Relaxed structures: Li2VGeO5

The amount of Mg in Li2VGeO5 was varied, by putting it in place of one Li atom in cells of 36 and 18 atoms. In each cell the atoms and the lattice relaxed.

Li2VGeO5 (P4/nmm), spin-polarized, relaxed in r2SCAN:
{"group": "P4/nmm", "origin": 2, "cell": {"a": 6.503, "c": 4.512}, "sites": [["Ge", "2b", 0.25, 0.75, 0.5], ["Li", "4d", 0, 0, 0], ["O", "2c", 0.25, 0.25, 0.2335], ["O", "8i", 0.0355, 0.75, 0.2655], ["V", "2c", 0.25, 0.25, 0.5955]]}

Li2VGeO5 (P4/nmm), spin-polarized, relaxed in PBEsol:
{"group": "P4/nmm", "origin": 2, "cell": {"a": 6.496, "c": 4.52}, "sites": [["Ge", "2b", 0.25, 0.75, 0.5], ["Li", "4d", 0, 0, 0], ["O", "2c", 0.25, 0.25, 0.2342], ["O", "8i", 0.0346, 0.75, 0.264], ["V", "2c", 0.25, 0.25, 0.5957]]}

Li2VGeO5 (P4/nmm), spin-polarized, relaxed in r2SCAN+D3(BJ):
{"group": "P4/nmm", "origin": 2, "cell": {"a": 6.487, "c": 4.469}, "sites": [["Ge", "2b", 0.25, 0.75, 0.5], ["Li", "4d", 0, 0, 0], ["O", "2c", 0.25, 0.25, 0.2311], ["O", "8i", 0.0355, 0.75, 0.2636], ["V", "2c", 0.25, 0.25, 0.5966]]}

Li2VGeO5 (P4/nmm), spin-polarized, relaxed in HSE06:
{"group": "P4/nmm", "origin": 2, "cell": {"a": 6.499, "c": 4.531}, "sites": [["Ge", "2b", 0.25, 0.75, 0.5], ["Li", "4d", 0, 0, 0], ["O", "2c", 0.25, 0.25, 0.2388], ["O", "8i", 0.0352, 0.75, 0.2674], ["V", "2c", 0.25, 0.25, 0.5961]]}

Li2VGeO5 (P4/nmm), spin-polarized, relaxed in HISS:
{"group": "P4/nmm", "origin": 2, "cell": {"a": 6.487, "c": 4.479}, "sites": [["Ge", "2b", 0.25, 0.75, 0.5], ["Li", "4d", 0, 0, 0], ["O", "2c", 0.25, 0.25, 0.2383], ["O", "8i", 0.0353, 0.75, 0.2687], ["V", "2c", 0.25, 0.25, 0.598]]}

Mg substituting for Li in Li2VGeO5 (P4/nmm), 12.5% Mg, spin-polarized, relaxed in r2SCAN:
{"group": "C2/m", "cell": {"a": 12.779, "b": 9.293, "c": 8.957, "beta": 133.64}, "sites": [["Ge", "8j", 0.0014, 0.2523, 0.2452], ["Li", "2a", 0, 0, 0], ["Li", "2b", 0, 0.5, 0], ["Li", "2d", 0, 0.5, 0.5], ["Li", "8j", 0.2472, 0.247, 0.7433], ["Mg", "2c", 0, 0, 0.5], ["O", "4i", 0.2133, 0, 0.5996], ["O", "4i", 0.2434, 0.5, 0.8569], ["O", "8j", 0.1049, 0.1419, 0.7418], ["O", "8j", 0.1055, 0.1443, 0.2304], ["O", "8j", 0.1069, 0.3569, 0.4686], ["O", "8j", 0.1089, 0.3585, 0.9785], ["V", "4i", 0.2438, 0, 0.4412], ["V", "4i", 0.2477, 0.5, 0.0438]]}

Mg substituting for Li in Li2VGeO5 (P4/nmm), 12.5% Mg, spin-polarized, relaxed in PBEsol:
{"group": "C2/m", "cell": {"a": 12.769, "b": 9.291, "c": 8.944, "beta": 133.56}, "sites": [["Ge", "8j", 0.0023, 0.2528, 0.2462], ["Li", "2a", 0, 0, 0], ["Li", "2b", 0, 0.5, 0], ["Li", "2d", 0, 0.5, 0.5], ["Li", "8j", 0.2473, 0.2549, 0.75], ["Mg", "2c", 0, 0, 0.5], ["O", "4i", 0.2148, 0, 0.5985], ["O", "4i", 0.2432, 0.5, 0.8561], ["O", "8j", 0.1049, 0.1423, 0.7405], ["O", "8j", 0.1066, 0.143, 0.231], ["O", "8j", 0.1086, 0.3582, 0.4712], ["O", "8j", 0.1092, 0.3583, 0.9799], ["V", "4i", 0.2435, 0, 0.4409], ["V", "4i", 0.2479, 0.5, 0.0455]]}

Mg substituting for Li in Li2VGeO5 (P4/nmm), 12.5% Mg, spin-polarized, relaxed in r2SCAN+D3(BJ):
{"group": "C2/m", "cell": {"a": 12.707, "b": 9.271, "c": 8.871, "beta": 133.44}, "sites": [["Ge", "8j", 0.0014, 0.2524, 0.2446], ["Li", "2a", 0, 0, 0], ["Li", "2b", 0, 0.5, 0], ["Li", "2d", 0, 0.5, 0.5], ["Li", "8j", 0.2466, 0.2464, 0.7427], ["Mg", "2c", 0, 0, 0.5], ["O", "4i", 0.2135, 0, 0.6002], ["O", "4i", 0.2422, 0.5, 0.854], ["O", "8j", 0.1051, 0.142, 0.7421], ["O", "8j", 0.1057, 0.1444, 0.2291], ["O", "8j", 0.1066, 0.3567, 0.4692], ["O", "8j", 0.109, 0.3587, 0.9799], ["V", "4i", 0.244, 0, 0.44], ["V", "4i", 0.2475, 0.5, 0.0436]]}

Mg substituting for Li in Li2VGeO5 (P4/nmm), 12.5% Mg, spin-polarized, relaxed in HSE06:
{"group": "C2/m", "cell": {"a": 12.798, "b": 9.28, "c": 9.001, "beta": 133.79}, "sites": [["Ge", "8j", 0.0009, 0.2521, 0.2451], ["Li", "2a", 0, 0, 0], ["Li", "2b", 0, 0.5, 0], ["Li", "2d", 0, 0.5, 0.5], ["Li", "8j", 0.2475, 0.2426, 0.7397], ["Mg", "2c", 0, 0, 0.5], ["O", "4i", 0.2128, 0, 0.599], ["O", "4i", 0.2441, 0.5, 0.8614], ["O", "8j", 0.1055, 0.1446, 0.2315], ["O", "8j", 0.1055, 0.1416, 0.7431], ["O", "8j", 0.1068, 0.3566, 0.4676], ["O", "8j", 0.1089, 0.3589, 0.9773], ["V", "4i", 0.2437, 0, 0.4418], ["V", "4i", 0.2476, 0.5, 0.044]]}

Mg substituting for Li in Li2VGeO5 (P4/nmm), 25% Mg, spin-polarized, relaxed in r2SCAN:
18
Lattice="-0.045 -0.045 -4.5031 0.0333 -6.5873 -0.064 -6.5873 0.0333 -0.064" pbc="T T T"
Li -4.972 -4.961 -4.588
Li -1.687 -4.973 -4.552
Mg -4.991 -1.657 -4.554
Li -1.708 -1.672 -4.524
O -6.402 -3.068 -3.57
O -3.354 -1.929 -3.363
O -5.262 -0.02 -3.363
O -1.439 -6.605 -3.34
O -3.319 -4.726 -3.34
V -3.362 -0.029 -2.719
Ge -0.038 -6.573 -2.299
Ge -3.286 -3.325 -2.299
V -6.582 -3.248 -1.88
O -0.005 -5.171 -1.258
O -1.884 -3.292 -1.258
O -4.683 -3.257 -1.234
O -6.591 -1.349 -1.234
O -3.544 -0.21 -1.021

Mg substituting for Li in Li2VGeO5 (P4/nmm), 25% Mg, spin-polarized, relaxed in PBEsol:
18
Lattice="-0.0472 -0.0472 -4.4814 0.0312 -6.5983 -0.0667 -6.5983 0.0312 -0.0667" pbc="T T T"
Li -4.99 -4.967 -4.566
Li -1.691 -4.982 -4.532
Mg -5.006 -1.668 -4.532
Li -1.707 -1.683 -4.499
O -6.43 -3.091 -3.548
O -3.357 -1.923 -3.359
O -5.262 -0.019 -3.359
O -1.461 -6.621 -3.339
O -3.33 -4.752 -3.339
V -3.372 -0.033 -2.723
Ge -0.047 -6.579 -2.291
Ge -3.288 -3.338 -2.291
V -6.593 -3.254 -1.86
O -0.005 -5.165 -1.243
O -4.703 -3.269 -1.224
O -1.874 -3.296 -1.243
O -0.009 -1.395 -1.157
O -3.534 -0.196 -1.034

Mg substituting for Li in Li2VGeO5 (P4/nmm), 25% Mg, spin-polarized, relaxed in r2SCAN+D3(BJ):
18
Lattice="-0.0428 -0.0428 -4.4641 0.0347 -6.5707 -0.0604 -6.5707 0.0347 -0.0604" pbc="T T T"
Li -1.679 -4.958 -4.51
Li -4.954 -4.948 -4.545
Li -1.704 -1.663 -4.485
Mg -4.974 -1.648 -4.513
O -6.393 -3.067 -3.543
O -1.431 -6.586 -3.32
O -3.307 -4.711 -3.32
O -3.341 -1.922 -3.334
O -5.248 -0.015 -3.334
V -3.35 -0.024 -2.701
Ge -0.038 -6.553 -2.276
Ge -3.274 -3.317 -2.276
V -6.565 -3.239 -1.853
O -0.004 -5.157 -1.233
O -4.671 -3.25 -1.215
O -1.877 -3.283 -1.233
O -0.006 -1.379 -1.155
O -3.527 -0.201 -1

Mg substituting for Li in Li2VGeO5 (P4/nmm), 25% Mg, spin-polarized, relaxed in HISS:
18
Lattice="-0.0312 -0.0312 -4.4481 0.0232 -6.5858 -0.043 -6.5858 0.0232 -0.043" pbc="T T T"
O -6.494 -3.166 -3.396
O -3.328 -4.695 -3.262
O -3.36 -1.941 -3.277
O -5.27 -0.032 -3.277
O -1.437 -0.023 -3.219
V -3.341 -0.013 -2.714
Ge -0.038 -6.572 -2.245
Ge -3.291 -3.319 -2.245
V -0.004 -3.285 -1.758
O -0.003 -5.158 -1.228
O -1.877 -3.284 -1.228
O -4.698 -3.243 -1.189
O -6.571 -1.37 -1.189
O -3.463 -0.135 -0.882
Li -4.815 -5.038 -0.129
Li -1.756 -5.037 -0.084
Mg -4.816 -1.488 -0.131
Li -1.78 -1.511 -0.086
